Relaxed structures: Cd5S2Te3

One point defect at a time was put into Cd5S2Te3: Cd vacancy (next to 4 Te); Te vacancy (site 1 of 2). The perfect cell has 30 atoms. Its lattice was held, and the atoms relaxed.

A neutral Cd vacancy (next to 4 Te) in Cd5S2Te3 (Imm2), 30-atom cell, relaxed in r2SCAN:
29
Lattice="-4.443 0 6.2236 8.886 0 6.2236 -2.2215 11.1746 3.1118" pbc="T T T"
Te -0.005 0 1.529
Cd 2.28 0 3.231
S -2.24 6.597 4.627
Te -2.205 2.4 4.693
Te 2.219 2.426 4.672
S 2.224 6.58 4.668
Cd -0.005 6.498 6.018
Cd 4.449 6.6 6.133
Cd 4.541 2.403 6.342
Cd 0.024 2.383 6.474
Te 4.427 9.046 7.569
S -4.461 4.577 7.739
S 0.003 4.595 7.78
S 4.452 4.572 7.755
Te -0.002 8.748 7.783
Te -4.427 8.774 7.804
Te 4.234 0 7.88
Te 0.236 0 7.979
Cd -2.227 4.677 9.13
Cd 6.658 4.658 9.136
Cd 2.228 4.575 9.245
Cd 6.589 0 9.423
Cd 6.554 8.718 9.39
Cd 2.319 8.772 9.454
Cd -2.198 8.791 9.585
Te 2.205 2.128 10.681
S 2.231 6.602 10.867
Cd 4.437 6.517 12.247
Cd 4.332 2.456 12.502

A neutral Cd vacancy (next to 4 Te) in Cd5S2Te3 (Imm2), 30-atom cell, relaxed in PBEsol (doubtful: it relaxed to a cell whose proportions differ from the given one's by over 8%):
29
Lattice="-4.3956 0 6.171 8.7913 0 6.171 -2.1978 11.0523 3.0855" pbc="T T T"
Te -0.007 0 1.506
Cd 2.265 0 3.18
Te 2.197 2.39 4.635
S -2.217 6.53 4.582
S 2.202 6.511 4.631
Te -2.177 2.365 4.655
Cd -0.007 6.433 5.97
Cd 4.405 6.546 6.087
Cd 4.499 2.357 6.294
Cd 0.026 2.342 6.43
Te 4.372 9.005 7.478
S -4.415 4.522 7.668
S 0.004 4.542 7.716
S 4.406 4.521 7.683
Te -4.375 8.688 7.741
Te -0.001 8.663 7.721
Te 4.126 0 7.858
Te 0.296 0 7.958
Cd -2.205 4.62 9.056
Cd 6.588 4.599 9.061
Cd 2.208 4.506 9.173
Cd 6.509 0 9.323
Cd 6.476 8.624 9.295
Cd 2.301 8.696 9.379
Cd -2.172 8.71 9.516
Te 2.174 2.047 10.563
S 2.208 6.532 10.768
Cd 4.39 6.454 12.147
Cd 4.278 2.428 12.381

A neutral Te vacancy (site 1 of 2) in Cd5S2Te3 (Imm2), 30-atom cell, relaxed in r2SCAN:
29
Lattice="-4.443 0 6.2236 8.886 0 6.2236 -2.2215 11.1746 3.1118" pbc="T T T"
Te -0.041 0.034 1.558
Cd -2.253 0.051 3.295
S -2.33 6.805 4.544
S 2.235 6.584 4.632
Te 2.233 2.385 4.665
Te -2.202 2.495 4.735
Cd -0.088 6.596 5.987
Cd 0.013 11.101 6.324
Cd -4.498 2.514 6.393
Cd 4.443 2.343 6.46
Cd 0.054 2.367 6.468
S -0.011 4.622 7.731
S 4.481 4.661 7.706
S -4.459 4.673 7.776
Te 0.174 8.731 7.846
Te -4.626 8.8 7.878
Cd -2.235 4.638 9.123
Cd 2.232 4.655 9.09
Cd 6.68 4.762 9.2
Cd 2.809 8.981 9.182
Cd 6.049 8.952 9.175
Cd -2.218 8.778 9.457
S 2.318 6.69 10.712
Te 2.192 2.327 10.862
Te -2.026 11.088 11.093
Te 2.078 11.072 11.063
Cd 0.099 6.137 11.847
Cd 4.443 6.606 12.268
Cd 0.005 10.614 13.217

A neutral Te vacancy (site 1 of 2) in Cd5S2Te3 (Imm2), 30-atom cell, relaxed in PBEsol:
29
Lattice="-4.3956 0 6.171 8.7913 0 6.171 -2.1978 11.0523 3.0855" pbc="T T T"
Te -0.042 0.04 1.54
Cd -2.236 0.056 3.256
S -2.305 6.74 4.499
Te 2.208 2.351 4.617
S 2.206 6.514 4.588
Te -2.175 2.464 4.698
Cd -0.086 6.53 5.933
Cd -4.453 2.495 6.333
Cd 0.02 10.975 6.257
Cd 0.06 2.337 6.416
Cd 4.394 2.316 6.396
S 4.434 4.598 7.644
S -4.411 4.629 7.708
S -0.011 4.572 7.659
Te 0.177 8.639 7.784
Te -4.581 8.715 7.813
Cd -2.208 4.586 9.043
Cd 2.204 4.598 9.014
Cd 6.61 4.706 9.124
Cd 2.775 8.886 9.118
Cd 5.982 8.859 9.099
Cd -2.195 8.69 9.379
S 2.295 6.621 10.616
Te 2.169 2.284 10.761
Te -1.977 10.967 11.014
Te 2.033 10.952 10.976
Cd 0.095 6.067 11.751
Cd 4.395 6.543 12.163
Cd 0.009 10.469 13.14
